Relaxed structures: Mo3ReS4Se4

Biaxial strain was applied to Mo3ReS4Se4 in the (001) plane. Positive strain is tensile. Indices refer to the conventional cell of the ordered crystal (Pm). The atoms and the rest of the lattice relaxed, so that the only stress is the imposed one.

Mo3ReS4Se4 (Pm), relaxed in r2SCAN+D3(BJ) (VASP):
{"group": "Pm", "cell": {"a": 5.599, "b": 3.223, "c": 12.709, "beta": 90.6}, "sites": [["Mo", "1a", 0.1753, 0, 0.7505], ["Mo", "1a", 0.845, 0, 0.2495], ["Mo", "1b", 0.3457, 0.5, 0.2496], ["Re", "1b", 0.6342, 0.5, 0.75], ["S", "1a", 0.1805, 0, 0.3682], ["S", "1a", 0.8193, 0, 0.6376], ["S", "1b", 0.3249, 0.5, 0.8738], ["S", "1b", 0.675, 0.5, 0.1306], ["Se", "1a", 0.176, 0, 0.1153], ["Se", "1a", 0.8249, 0, 0.8797], ["Se", "1b", 0.3166, 0.5, 0.6111], ["Se", "1b", 0.6827, 0.5, 0.3842]]}

Mo3ReS4Se4 (Pm), -2.4% biaxial strain in the (001) plane, relaxed in r2SCAN+D3(BJ) (VASP):
{"group": "Pm", "cell": {"a": 5.464, "b": 3.146, "c": 12.876, "beta": 90.63}, "sites": [["Mo", "1a", 0.1747, 0, 0.7504], ["Mo", "1a", 0.8455, 0, 0.2495], ["Mo", "1b", 0.3463, 0.5, 0.2497], ["Re", "1b", 0.6332, 0.5, 0.7499], ["S", "1a", 0.1813, 0, 0.3688], ["S", "1a", 0.819, 0, 0.636], ["S", "1b", 0.324, 0.5, 0.8755], ["S", "1b", 0.6754, 0.5, 0.13], ["Se", "1a", 0.176, 0, 0.115], ["Se", "1a", 0.8253, 0, 0.881], ["Se", "1b", 0.3157, 0.5, 0.6094], ["Se", "1b", 0.6834, 0.5, 0.3847]]}

Mo3ReS4Se4 (Pm), -2.4% biaxial strain in the (001) plane, relaxed in PBE+D3(BJ) (VASP):
{"group": "Pm", "cell": {"a": 5.409, "b": 3.116, "c": 12.598, "beta": 90.48}, "sites": [["Mo", "1a", 0.172, 0, 0.7506], ["Mo", "1a", 0.8441, 0, 0.2493], ["Mo", "1b", 0.3452, 0.5, 0.25], ["Re", "1b", 0.6383, 0.5, 0.7495], ["S", "1a", 0.179, 0, 0.3729], ["S", "1a", 0.821, 0, 0.6307], ["S", "1b", 0.3249, 0.5, 0.8791], ["S", "1b", 0.6746, 0.5, 0.1259], ["Se", "1a", 0.1759, 0, 0.1103], ["Se", "1a", 0.826, 0, 0.8874], ["Se", "1b", 0.3173, 0.5, 0.6048], ["Se", "1b", 0.6818, 0.5, 0.3894]]}

Mo3ReS4Se4 (Pm), -1.2% biaxial strain in the (001) plane, relaxed in r2SCAN+D3(BJ) (VASP):
{"group": "Pm", "cell": {"a": 5.532, "b": 3.184, "c": 12.793, "beta": 90.63}, "sites": [["Mo", "1a", 0.1756, 0, 0.7505], ["Mo", "1a", 0.8453, 0, 0.2495], ["Mo", "1b", 0.346, 0.5, 0.2497], ["Re", "1b", 0.6331, 0.5, 0.7499], ["S", "1a", 0.181, 0, 0.3685], ["S", "1a", 0.8192, 0, 0.6369], ["S", "1b", 0.3245, 0.5, 0.8748], ["S", "1b", 0.6752, 0.5, 0.1303], ["Se", "1a", 0.1759, 0, 0.1152], ["Se", "1a", 0.8253, 0, 0.8802], ["Se", "1b", 0.3159, 0.5, 0.6101], ["Se", "1b", 0.6831, 0.5, 0.3844]]}

Mo3ReS4Se4 (Pm), -1.2% biaxial strain in the (001) plane, relaxed in PBE+D3(BJ) (VASP):
{"group": "Pm", "cell": {"a": 5.476, "b": 3.155, "c": 12.534, "beta": 90.5}, "sites": [["Mo", "1a", 0.1735, 0, 0.7506], ["Mo", "1a", 0.8446, 0, 0.2493], ["Mo", "1b", 0.3457, 0.5, 0.2498], ["Re", "1b", 0.6361, 0.5, 0.7496], ["S", "1a", 0.1796, 0, 0.3723], ["S", "1a", 0.8205, 0, 0.6321], ["S", "1b", 0.3245, 0.5, 0.8788], ["S", "1b", 0.675, 0.5, 0.1263], ["Se", "1a", 0.1762, 0, 0.1108], ["Se", "1a", 0.8256, 0, 0.8861], ["Se", "1b", 0.3164, 0.5, 0.6053], ["Se", "1b", 0.6824, 0.5, 0.3889]]}

Mo3ReS4Se4 (Pm), +1.2% biaxial strain in the (001) plane, relaxed in r2SCAN+D3(BJ) (VASP):
{"group": "Pm", "cell": {"a": 5.666, "b": 3.262, "c": 12.621, "beta": 90.55}, "sites": [["Mo", "1a", 0.1733, 0, 0.7505], ["Mo", "1a", 0.8448, 0, 0.2495], ["Mo", "1b", 0.3455, 0.5, 0.2497], ["Re", "1b", 0.6372, 0.5, 0.75], ["S", "1a", 0.1799, 0, 0.368], ["S", "1a", 0.8188, 0, 0.6381], ["S", "1b", 0.3256, 0.5, 0.8721], ["S", "1b", 0.675, 0.5, 0.1308], ["Se", "1a", 0.1762, 0, 0.1154], ["Se", "1a", 0.8237, 0, 0.8794], ["Se", "1b", 0.3177, 0.5, 0.6126], ["Se", "1b", 0.6822, 0.5, 0.384]]}

Mo3ReS4Se4 (Pm), +1.2% biaxial strain in the (001) plane, relaxed in PBE+D3(BJ) (VASP):
{"group": "Pm", "cell": {"a": 5.609, "b": 3.231, "c": 12.386, "beta": 90.59}, "sites": [["Mo", "1a", 0.1747, 0, 0.7507], ["Mo", "1a", 0.8447, 0, 0.2493], ["Mo", "1b", 0.3457, 0.5, 0.2498], ["Re", "1b", 0.6352, 0.5, 0.7498], ["S", "1a", 0.1801, 0, 0.3715], ["S", "1a", 0.8196, 0, 0.6342], ["S", "1b", 0.3251, 0.5, 0.8773], ["S", "1b", 0.6747, 0.5, 0.1271], ["Se", "1a", 0.1761, 0, 0.1112], ["Se", "1a", 0.8253, 0, 0.8841], ["Se", "1b", 0.3159, 0.5, 0.6067], ["Se", "1b", 0.6828, 0.5, 0.3882]]}

Mo3ReS4Se4 (Pm), +2.4% biaxial strain in the (001) plane, relaxed in r2SCAN+D3(BJ) (VASP):
{"group": "Pm", "cell": {"a": 5.733, "b": 3.3, "c": 12.549, "beta": 90.5}, "sites": [["Mo", "1a", 0.1704, 0, 0.7504], ["Mo", "1a", 0.8447, 0, 0.2495], ["Mo", "1b", 0.3453, 0.5, 0.2497], ["Re", "1b", 0.6411, 0.5, 0.75], ["S", "1a", 0.1794, 0, 0.3677], ["S", "1a", 0.818, 0, 0.6384], ["S", "1b", 0.3263, 0.5, 0.8699], ["S", "1b", 0.675, 0.5, 0.1313], ["Se", "1a", 0.1765, 0, 0.1157], ["Se", "1a", 0.8223, 0, 0.879], ["Se", "1b", 0.3192, 0.5, 0.6143], ["Se", "1b", 0.6818, 0.5, 0.3837]]}

Mo3ReS4Se4 (Pm), +2.4% biaxial strain in the (001) plane, relaxed in PBE+D3(BJ) (VASP):
{"group": "Pm", "cell": {"a": 5.675, "b": 3.27, "c": 12.312, "beta": 90.61}, "sites": [["Mo", "1a", 0.1731, 0, 0.7507], ["Mo", "1a", 0.8451, 0, 0.2493], ["Mo", "1b", 0.346, 0.5, 0.2498], ["Re", "1b", 0.6366, 0.5, 0.7498], ["S", "1a", 0.1805, 0, 0.3712], ["S", "1a", 0.8184, 0, 0.635], ["S", "1b", 0.3252, 0.5, 0.8758], ["S", "1b", 0.6751, 0.5, 0.1275], ["Se", "1a", 0.1766, 0, 0.1114], ["Se", "1a", 0.8242, 0, 0.8835], ["Se", "1b", 0.316, 0.5, 0.6081], ["Se", "1b", 0.6832, 0.5, 0.388]]}

Mo3ReS4Se4 (Pm), +2.4% biaxial strain in the (001) plane, other dimensions held, relaxed in r2SCAN+D3(BJ) (VASP):
{"group": "Pm", "cell": {"a": 5.733, "b": 3.3, "c": 12.71, "beta": 90.61}, "sites": [["Mo", "1a", 0.17, 0, 0.7504], ["Mo", "1a", 0.8452, 0, 0.2495], ["Mo", "1b", 0.3458, 0.5, 0.2496], ["Re", "1b", 0.6403, 0.5, 0.7501], ["S", "1a", 0.1806, 0, 0.3662], ["S", "1a", 0.8169, 0, 0.6399], ["S", "1b", 0.3261, 0.5, 0.8686], ["S", "1b", 0.6752, 0.5, 0.1327], ["Se", "1a", 0.1764, 0, 0.1172], ["Se", "1a", 0.8224, 0, 0.8776], ["Se", "1b", 0.3183, 0.5, 0.6159], ["Se", "1b", 0.6827, 0.5, 0.3822]]}

Mo3ReS4Se4 (Pm), +2.4% biaxial strain in the (001) plane, other dimensions held, relaxed in PBE+D3(BJ) (VASP):
{"group": "Pm", "cell": {"a": 5.676, "b": 3.27, "c": 12.457, "beta": 90.59}, "sites": [["Mo", "1a", 0.1729, 0, 0.7506], ["Mo", "1a", 0.8456, 0, 0.2493], ["Mo", "1b", 0.3464, 0.5, 0.2497], ["Re", "1b", 0.6359, 0.5, 0.75], ["S", "1a", 0.1809, 0, 0.3698], ["S", "1a", 0.8181, 0, 0.6364], ["S", "1b", 0.3245, 0.5, 0.8746], ["S", "1b", 0.6757, 0.5, 0.1288], ["Se", "1a", 0.1769, 0, 0.1128], ["Se", "1a", 0.8239, 0, 0.8821], ["Se", "1b", 0.316, 0.5, 0.6094], ["Se", "1b", 0.6833, 0.5, 0.3865]]}
